Orthorhombic MgMnPtO4 from first principles

The starting structure is that of Mg2PtO4 (Imma), with the Mg on one of its sites replaced by Mn.

VASP relaxed the atoms and the lattice in PBE+U, with PBE PAW potentials (O, Mg, Mn_pv, Pt), a 520 eV cutoff, Gaussian smearing of 0.05 eV, U = 3.9 eV on Mn d and 5×5×5 k-points along the computed cell's own vectors. r2SCAN was run once at that geometry, with no U, from the same starting spins. The spins are collinear and spin–orbit coupling is left out, so no moment has an orbital part. An atom's moment is the part within a sphere round it, so the atoms' moments needn't add up to the cell's. In a test, such moments on V to Ni lay typically 0.2 to 0.4 μB from measured ordered moments. In a test, a search of spin orders like the one below ended with antiparallel spins for three in four known antiferromagnets, and with parallel ones for seven in eight ferromagnets.

Computing times, on virtual CPUs of a shared server
Method | k-points | Work | Runs | Total CPU time
PBE+U (VASP) | 5×5×5 | 1 cell of 14 atoms, relaxed | 7 | 1.8 h
r2SCAN (VASP) | 5×5×5 | 1 cell of 14 atoms, fixed geometry | 1 | 16 min
A total includes any relaxation, mostly from another method's geometry, and further runs for band edges, spin states, other properties or references, whose cells and meshes can differ.

The PBE+U formation energy is against the pure elements, each relaxed by the same method but with no U on Mn. It includes the fitted corrections of Wang et al. (2021) that the Materials Project uses: −0.687 eV for each O and −1.668 eV for each Mn. In a test on known compounds, such values lay typically 0.05 eV per atom from measured enthalpies, and over 0.18 in one case of ten. It doesn't show whether the crystal is stable against other compounds.

Property | Method and value
Net spin moment of the 14-atom cell | PBE+U gives 0.00 μB, r2SCAN gives 0.00 μB
Formation energy | PBE+U gives −1.935 eV/atom
Volume | PBE+U gives 11.87 Å³ per atom

In PBE+U the state given has antiparallel spins that cancel, and a gap at the computed k-points. Its spins started with sizes of 5 μB on Mn. The crystal was first relaxed from a start with parallel spins, and two other patterns of signs were then tried at that geometry. The lower lay 16 meV per atom of Mn below the first state, so it was relaxed in its turn and is the one given. The first had parallel spins, with a net moment of 10.00 μB for this cell. An order that wasn't tried may lie lower. The relaxation kept the symmetry of the atoms and their starting spins. Any distortions of under 0.02 Å were then averaged out.

The crystal is orthorhombic (Imma). Its 14-atom cell in extended XYZ format, in Å:
14
Lattice="-3.0349 3.1347 4.3659 3.0349 -3.1347 4.3659 3.0349 3.1347 -4.3659" pbc="T T T"
O 1.7 1.567 -0.044
O 4.369 1.567 -0.044
O 3.035 2.97 -2.047
O 0 3.299 2.319
O 3.035 -0.165 2.047
O -1.334 1.567 4.41
O 0 0.165 6.413
O 1.334 1.567 4.41
Mg 1.517 1.567 -2.183
Mg 1.517 -1.567 2.183
Mn 3.035 1.567 3.097
Mn 0 1.567 1.268
Pt 0 0 4.366
Pt 3.035 0 0

Spin moments in μB, in the same order of atoms:
PBE+U: 0.01 0.01 −0.01 −0.01 0.01 −0.01 0.01 −0.01 0.00 0.00 4.55 −4.55 0.00 0.00
r2SCAN: 0.00 0.00 −0.03 −0.03 0.03 0.00 0.03 0.00 0.00 0.00 4.42 −4.42 0.00 0.00